Relaxed structures: HfWN2

The amount of Zr in HfWN2 was varied, by putting it in place of one Hf atom in cells of 36 and 16 atoms. In each cell the atoms and the lattice relaxed.

Zr substituting for Hf in HfWN2 (P-6m2), 11.1% Zr, relaxed in PBE:
{"group": "R3m", "cell": {"a": 8.843, "c": 17.761}, "sites": [["Hf", "3a", 0, 0, 0.1111], ["Hf", "3a", 0, 0, 0.4445], ["Hf", "18c", 0, 0.3331, 0.1111], ["N", "9b", 0.1097, 0.5549, 0.3525], ["N", "9b", 0.1097, 0.5549, 0.5364], ["N", "9b", 0.1111, 0.5555, 0.2026], ["N", "9b", 0.1111, 0.2222, 0.2026], ["N", "9b", 0.1111, 0.2222, 0.0196], ["N", "9b", 0.1111, 0.2222, 0.3529], ["W", "3a", 0, 0, 0.2778], ["W", "3a", 0, 0, 0.6112], ["W", "3a", 0, 0, 0.9444], ["W", "18c", 0.0001, 0.3334, 0.9445], ["Zr", "3a", 0, 0, 0.7778]]}

Zr substituting for Hf in HfWN2 (P-6m2), 25% Zr, relaxed in PBE:
{"group": "P-6m2", "cell": {"a": 5.897, "c": 5.927}, "sites": [["Hf", "3j", 0.0004, 0.5002, 0], ["N", "2i", "2/3", "1/3", 0.2748], ["N", "6n", 0.1676, 0.3352, 0.276], ["W", "1b", 0, 0, 0.5], ["W", "3k", 0.0002, 0.5001, 0.5], ["Zr", "1a", 0, 0, 0]]}
